Relaxed structures: PbO2

The amount of C in PbO2 was varied, by putting it in place of one O atom in cells of 48, 24 and 12 atoms. In each cell the atoms and the lattice relaxed.

PbO2 (P42/mnm), relaxed in r2SCAN (our DFT code):
{"group": "P4_2/mnm", "cell": {"a": 4.986, "c": 3.403}, "sites": [["O", "4f", 0.1927, 0.8073, 0.5], ["Pb", "2a", 0, 0, 0]]}

PbO2 (P42/mnm), relaxed in vdW-DF3-opt1 (Quantum ESPRESSO):
{"group": "P4_2/mnm", "cell": {"a": 4.975, "c": 3.414}, "sites": [["O", "4f", 0.1926, 0.8074, 0.5], ["Pb", "2a", 0, 0, 0]]}

PbO2 (P42/mnm), relaxed in r2SCAN+rVV10 (our DFT code):
{"group": "P4_2/mnm", "cell": {"a": 4.959, "c": 3.405}, "sites": [["O", "4f", 0.1929, 0.8071, 0.5], ["Pb", "2a", 0, 0, 0]]}

PbO2 (P42/mnm), relaxed in HSE06 (our DFT code):
{"group": "P4_2/mnm", "cell": {"a": 4.985, "c": 3.342}, "sites": [["O", "4f", 0.192, 0.808, 0.5], ["Pb", "2a", 0, 0, 0]]}

PbO2 (P42/mnm), relaxed in LDA (CP2K):
{"group": "P4_2/mnm", "cell": {"a": 4.882, "c": 3.342}, "sites": [["O", "4f", 0.1921, 0.8079, 0.5], ["Pb", "2a", 0, 0, 0]]}

C substituting for O in PbO2 (P42/mnm), 3.12% C, relaxed in r2SCAN (our DFT code):
{"group": "Fmm2", "cell": {"a": 13.662, "b": 14.144, "c": 14.175}, "sites": [["C", "4a", 0, 0, 0.1518], ["O", "4a", 0, 0, 0.3516], ["O", "4a", 0, 0, 0.6525], ["O", "4a", 0, 0, 0.8423], ["O", "8b", 0.25, 0.25, 0.0966], ["O", "8b", 0.25, 0.25, 0.4032], ["O", "8c", 0, 0.2464, 0.0968], ["O", "8c", 0, 0.2489, 0.9043], ["O", "8d", 0.2489, 0, 0.654], ["O", "8d", 0.2494, 0, 0.8469], ["O", "16e", 0.124, 0.1557, 0.2499], ["O", "16e", 0.1253, 0.1523, 0.7501], ["O", "16e", 0.1254, 0.0967, 0.501], ["O", "16e", 0.1265, 0.0967, 0.9982], ["Pb", "4a", 0, 0, 0.501], ["Pb", "4a", 0, 0, 0.9906], ["Pb", "8b", 0.25, 0.25, 0.2498], ["Pb", "8c", 0, 0.2468, 0.751], ["Pb", "8d", 0.1256, 0, 0.7467], ["Pb", "8d", 0.1279, 0, 0.2555], ["Pb", "8d", 0.2496, 0, 0.5016], ["Pb", "16e", 0.1253, 0.2499, 0.5001]]}

C substituting for O in PbO2 (P42/mnm), 3.12% C, relaxed in PBEsol (our DFT code):
{"group": "Fmm2", "cell": {"a": 13.686, "b": 14.182, "c": 14.2}, "sites": [["C", "4a", 0, 0, 0.1515], ["O", "4a", 0, 0, 0.3506], ["O", "4a", 0, 0, 0.6526], ["O", "4a", 0, 0, 0.8422], ["O", "8b", 0.25, 0.25, 0.0964], ["O", "8b", 0.25, 0.25, 0.4035], ["O", "8c", 0, 0.2454, 0.0968], ["O", "8c", 0, 0.2486, 0.9047], ["O", "8d", 0.2488, 0, 0.6538], ["O", "8d", 0.2495, 0, 0.8463], ["O", "16e", 0.124, 0.1559, 0.2505], ["O", "16e", 0.1251, 0.0965, 0.5011], ["O", "16e", 0.1254, 0.1525, 0.7502], ["O", "16e", 0.1265, 0.0964, 0.9986], ["Pb", "4a", 0, 0, 0.5007], ["Pb", "4a", 0, 0, 0.9907], ["Pb", "8b", 0.25, 0.25, 0.2499], ["Pb", "8c", 0, 0.2467, 0.7511], ["Pb", "8d", 0.1255, 0, 0.7466], ["Pb", "8d", 0.1277, 0, 0.2543], ["Pb", "8d", 0.2492, 0, 0.5012], ["Pb", "16e", 0.1253, 0.2499, 0.5002]]}

C substituting for O in PbO2 (P42/mnm), 3.12% C, relaxed in N12 (VASP):
{"group": "Fmm2", "cell": {"a": 13.643, "b": 14.161, "c": 14.187}, "sites": [["C", "4a", 0, 0, 0.1517], ["O", "4a", 0, 0, 0.3507], ["O", "4a", 0, 0, 0.6524], ["O", "4a", 0, 0, 0.8422], ["O", "8b", 0.25, 0.25, 0.0964], ["O", "8b", 0.25, 0.25, 0.4035], ["O", "8c", 0, 0.2468, 0.0968], ["O", "8c", 0, 0.2487, 0.9047], ["O", "8d", 0.2488, 0, 0.6541], ["O", "8d", 0.2493, 0, 0.8466], ["O", "16e", 0.124, 0.1558, 0.25], ["O", "16e", 0.1253, 0.0964, 0.5007], ["O", "16e", 0.1253, 0.1524, 0.75], ["O", "16e", 0.1263, 0.0965, 0.9989], ["Pb", "4a", 0, 0, 0.5005], ["Pb", "4a", 0, 0, 0.9905], ["Pb", "8b", 0.25, 0.25, 0.2499], ["Pb", "8c", 0, 0.2469, 0.7513], ["Pb", "8d", 0.1254, 0, 0.7466], ["Pb", "8d", 0.1279, 0, 0.2549], ["Pb", "8d", 0.2495, 0, 0.5016], ["Pb", "16e", 0.1253, 0.2498, 0.5003]]}

C substituting for O in PbO2 (P42/mnm), 3.12% C, relaxed in r2SCAN+rVV10 (our DFT code):
{"group": "Fmm2", "cell": {"a": 13.665, "b": 14.068, "c": 14.098}, "sites": [["C", "4a", 0, 0, 0.1515], ["O", "4a", 0, 0, 0.3516], ["O", "4a", 0, 0, 0.6526], ["O", "4a", 0, 0, 0.8424], ["O", "8b", 0.25, 0.25, 0.0967], ["O", "8b", 0.25, 0.25, 0.4031], ["O", "8c", 0, 0.2459, 0.097], ["O", "8c", 0, 0.249, 0.9043], ["O", "8d", 0.2491, 0, 0.6539], ["O", "8d", 0.2495, 0, 0.847], ["O", "16e", 0.124, 0.1556, 0.2499], ["O", "16e", 0.1253, 0.0968, 0.5014], ["O", "16e", 0.1254, 0.1522, 0.75], ["O", "16e", 0.1266, 0.0969, 0.9979], ["Pb", "4a", 0, 0, 0.5011], ["Pb", "4a", 0, 0, 0.9907], ["Pb", "8b", 0.25, 0.25, 0.2499], ["Pb", "8c", 0, 0.2468, 0.751], ["Pb", "8d", 0.1256, 0, 0.7468], ["Pb", "8d", 0.1277, 0, 0.2554], ["Pb", "8d", 0.2495, 0, 0.5016], ["Pb", "16e", 0.1253, 0.2499, 0.5001]]}

C substituting for O in PbO2 (P42/mnm), 3.12% C, relaxed in HSE06 (our DFT code):
{"group": "Fmm2", "cell": {"a": 13.46, "b": 14.13, "c": 14.166}, "sites": [["C", "4a", 0, 0, 0.1534], ["O", "4a", 0, 0, 0.3531], ["O", "4a", 0, 0, 0.6522], ["O", "4a", 0, 0, 0.842], ["O", "8b", 0.25, 0.25, 0.0963], ["O", "8b", 0.25, 0.25, 0.4033], ["O", "8c", 0, 0.2476, 0.0963], ["O", "8c", 0, 0.2491, 0.9043], ["O", "8d", 0.2488, 0, 0.6544], ["O", "8d", 0.2494, 0, 0.8468], ["O", "16e", 0.1239, 0.1563, 0.2492], ["O", "16e", 0.1253, 0.1523, 0.7503], ["O", "16e", 0.1259, 0.0966, 0.9978], ["O", "16e", 0.1261, 0.0966, 0.5008], ["Pb", "4a", 0, 0, 0.5013], ["Pb", "4a", 0, 0, 0.9908], ["Pb", "8b", 0.25, 0.25, 0.2498], ["Pb", "8c", 0, 0.2465, 0.7508], ["Pb", "8d", 0.1255, 0, 0.7466], ["Pb", "8d", 0.1278, 0, 0.2567], ["Pb", "8d", 0.25, 0, 0.0023], ["Pb", "16e", 0.1254, 0.2496, 0.5]]}

C substituting for O in PbO2 (P42/mnm), 3.12% C, relaxed in LDA (CP2K):
{"group": "Fmm2", "cell": {"a": 13.411, "b": 13.856, "c": 13.862}, "sites": [["C", "4a", 0, 0, 0.1506], ["O", "4a", 0, 0, 0.3499], ["O", "4a", 0, 0, 0.6533], ["O", "4a", 0, 0, 0.843], ["O", "8b", 0.25, 0.25, 0.0965], ["O", "8b", 0.25, 0.25, 0.4039], ["O", "8c", 0, 0.244, 0.097], ["O", "8c", 0, 0.249, 0.905], ["O", "8d", 0.2484, 0, 0.6537], ["O", "8d", 0.25, 0, 0.3458], ["O", "16e", 0.1243, 0.1557, 0.2515], ["O", "16e", 0.1248, 0.0965, 0.5016], ["O", "16e", 0.1252, 0.1529, 0.75], ["O", "16e", 0.1269, 0.0965, 0.9974], ["Pb", "4a", 0, 0, 0.5004], ["Pb", "4a", 0, 0, 0.9925], ["Pb", "8b", 0.25, 0.25, 0.2501], ["Pb", "8c", 0, 0.2472, 0.7515], ["Pb", "8d", 0.1255, 0, 0.7475], ["Pb", "8d", 0.1268, 0, 0.252], ["Pb", "8d", 0.2491, 0, 0.5006], ["Pb", "16e", 0.1254, 0.25, 0.5003]]}

C substituting for O in PbO2 (P42/mnm), 6.25% C, relaxed in r2SCAN (our DFT code):
{"group": "Imm2", "cell": {"a": 7.106, "b": 13.685, "c": 7.127}, "sites": [["C", "2a", 0, 0, 0.3015], ["O", "2a", 0, 0, 0.6946], ["O", "2b", 0, 0.5, 0.3093], ["O", "2b", 0, 0.5, 0.6943], ["O", "4d", 0, 0.2491, 0.6936], ["O", "4d", 0, 0.2549, 0.3072], ["O", "8e", 0.191, 0.3759, 0.9954], ["O", "8e", 0.1942, 0.1273, 0.004], ["Pb", "2a", 0, 0, 0.9841], ["Pb", "2b", 0, 0.5, 0.0045], ["Pb", "4d", 0, 0.1299, 0.5018], ["Pb", "4d", 0, 0.2506, 0.0027], ["Pb", "4d", 0, 0.3757, 0.5018]]}

C substituting for O in PbO2 (P42/mnm), 6.25% C, relaxed in PBEsol (our DFT code):
{"group": "Imm2", "cell": {"a": 7.126, "b": 13.709, "c": 7.133}, "sites": [["C", "2a", 0, 0, 0.7006], ["O", "2a", 0, 0, 0.3077], ["O", "2b", 0, 0.5, 0.3054], ["O", "2b", 0, 0.5, 0.6896], ["O", "4d", 0, 0.2484, 0.3074], ["O", "4d", 0, 0.2554, 0.6929], ["O", "8e", 0.1908, 0.3758, 0.0047], ["O", "8e", 0.1936, 0.127, 0.9928], ["Pb", "2a", 0, 0, 0.0173], ["Pb", "2b", 0, 0.5, 0.9951], ["Pb", "4d", 0, 0.1296, 0.5016], ["Pb", "4d", 0, 0.2507, 0.9981], ["Pb", "4d", 0, 0.3757, 0.4971]]}

C substituting for O in PbO2 (P42/mnm), 6.25% C, relaxed in N12 (VASP):
{"group": "Imm2", "cell": {"a": 7.114, "b": 13.669, "c": 7.129}, "sites": [["C", "2a", 0, 0, 0.3003], ["O", "2a", 0, 0, 0.6929], ["O", "2b", 0, 0.5, 0.3101], ["O", "2b", 0, 0.5, 0.6943], ["O", "4d", 0, 0.2489, 0.693], ["O", "4d", 0, 0.255, 0.3075], ["O", "8e", 0.1908, 0.3758, 0.9959], ["O", "8e", 0.1937, 0.1269, 0.005], ["Pb", "2a", 0, 0, 0.9829], ["Pb", "2b", 0, 0.5, 0.0048], ["Pb", "4d", 0, 0.1297, 0.5003], ["Pb", "4d", 0, 0.2507, 0.0025], ["Pb", "4d", 0, 0.3756, 0.5022]]}

C substituting for O in PbO2 (P42/mnm), 6.25% C, relaxed in r2SCAN+rVV10 (our DFT code):
{"group": "Imm2", "cell": {"a": 7.069, "b": 13.686, "c": 7.088}, "sites": [["C", "2a", 0, 0, 0.301], ["O", "2a", 0, 0, 0.6942], ["O", "2b", 0, 0.5, 0.3095], ["O", "2b", 0, 0.5, 0.695], ["O", "4d", 0, 0.249, 0.6939], ["O", "4d", 0, 0.2548, 0.3069], ["O", "8e", 0.1912, 0.3759, 0.9955], ["O", "8e", 0.1945, 0.1273, 0.0039], ["Pb", "2a", 0, 0, 0.984], ["Pb", "2b", 0, 0.5, 0.0049], ["Pb", "4d", 0, 0.1299, 0.5013], ["Pb", "4d", 0, 0.2506, 0.0026], ["Pb", "4d", 0, 0.3756, 0.5023]]}

C substituting for O in PbO2 (P42/mnm), 6.25% C, relaxed in LDA (CP2K):
{"group": "Imm2", "cell": {"a": 6.962, "b": 13.432, "c": 6.96}, "sites": [["C", "2a", 0, 0, 0.7003], ["O", "2a", 0, 0, 0.307], ["O", "2b", 0, 0.5, 0.3051], ["O", "2b", 0, 0.5, 0.6886], ["O", "4d", 0, 0.2492, 0.3077], ["O", "4d", 0, 0.2542, 0.6927], ["O", "8e", 0.1908, 0.3758, 0.0012], ["O", "8e", 0.1935, 0.1269, 0.9967], ["Pb", "2a", 0, 0, 0.0142], ["Pb", "2b", 0, 0.5, 0.9942], ["Pb", "4d", 0, 0.1284, 0.5023], ["Pb", "4d", 0, 0.2506, 0.9987], ["Pb", "4d", 0, 0.3752, 0.498]]}

C substituting for O in PbO2 (P42/mnm), 12.5% C, relaxed in r2SCAN (our DFT code):
12
Lattice="5.0719 0.0192 3.4427 0.0192 5.0719 3.4427 -5.0719 -0.0192 3.4427" pbc="T T T"
O -0.999 0.948 1.764
Pb 0.061 0.061 3.443
C -3.528 1.525 3.443
O 1.591 1.591 3.443
O -1.519 3.534 3.443
Pb -0.051 5.002 3.443
O -0.999 0.948 5.121
Pb 2.578 2.578 5.124
Pb -2.494 2.559 5.204
O 0.968 4.073 5.207
O -1.534 3.519 6.885
O 0.968 4.073 8.564

C substituting for O in PbO2 (P42/mnm), 12.5% C, relaxed in PBEsol (our DFT code):
12
Lattice="5.074 0.0123 3.4508 0.0123 5.074 3.4508 -5.074 -0.0123 3.4508" pbc="T T T"
O -1 0.948 1.764
Pb 0.058 0.058 3.451
C -3.527 1.535 3.451
O 1.59 1.59 3.451
O -1.527 3.535 3.451
Pb -0.052 5.01 3.451
O -1 0.948 5.137
Pb 2.574 2.574 5.139
Pb -2.5 2.562 5.214
O 0.96 4.074 5.215
O -1.539 3.523 6.902
O 0.96 4.074 8.588

C substituting for O in PbO2 (P42/mnm), 12.5% C, relaxed in vdW-DF3-opt1 (Quantum ESPRESSO):
12
Lattice="5.0563 0.0187 3.4555 0.0187 5.0563 3.4555 -5.0563 -0.0187 3.4555" pbc="T T T"
O -0.997 0.943 1.766
Pb 0.059 0.059 3.455
C -3.516 1.522 3.455
O 1.588 1.588 3.455
O -1.522 3.516 3.455
Pb -0.049 4.988 3.455
O -0.997 0.943 5.145
Pb 2.572 2.572 5.144
Pb -2.484 2.553 5.223
O 0.962 4.059 5.221
O -1.522 3.515 6.911
O 0.962 4.059 8.6

C substituting for O in PbO2 (P42/mnm), 12.5% C, relaxed in N12 (VASP):
12
Lattice="5.0741 0.0154 3.4396 0.0154 5.0741 3.4396 -5.0741 -0.0154 3.4396" pbc="T T T"
O -0.987 0.957 1.756
Pb 0.057 0.057 3.44
C -3.532 1.526 3.44
O 1.589 1.589 3.44
O -1.531 3.528 3.44
Pb -0.06 4.999 3.44
O -0.987 0.957 5.123
Pb 2.569 2.569 5.121
Pb -2.505 2.554 5.198
O 0.972 4.087 5.195
O -1.541 3.518 6.879
O 0.972 4.087 8.563

C substituting for O in PbO2 (P42/mnm), 12.5% C, relaxed in r2SCAN+rVV10 (our DFT code):
12
Lattice="5.0443 0.0178 3.4421 0.0178 5.0443 3.4421 -5.0443 -0.0178 3.4421" pbc="T T T"
O -0.998 0.942 1.764
Pb 0.06 0.06 3.442
C -3.509 1.518 3.442
O 1.582 1.582 3.442
O -1.51 3.516 3.442
Pb -0.048 4.979 3.442
O -0.998 0.942 5.12
Pb 2.565 2.565 5.124
Pb -2.48 2.547 5.202
O 0.96 4.047 5.206
O -1.522 3.504 6.884
O 0.96 4.047 8.562

C substituting for O in PbO2 (P42/mnm), 12.5% C, relaxed in LDA (CP2K):
12
Lattice="4.9546 0.0041 3.3787 0.0041 4.9546 3.3787 -4.9546 -0.0041 3.3787" pbc="T T T"
O -0.964 0.939 1.723
Pb 0.051 0.051 3.379
C -3.453 1.498 3.379
O 1.549 1.549 3.379
O -1.501 3.449 3.379
Pb -0.054 4.897 3.379
O -0.964 0.939 5.035
Pb 2.492 2.492 5.043
Pb -2.462 2.488 5.093
O 0.943 3.991 5.102
O -1.511 3.44 6.757
O 0.943 3.991 8.413
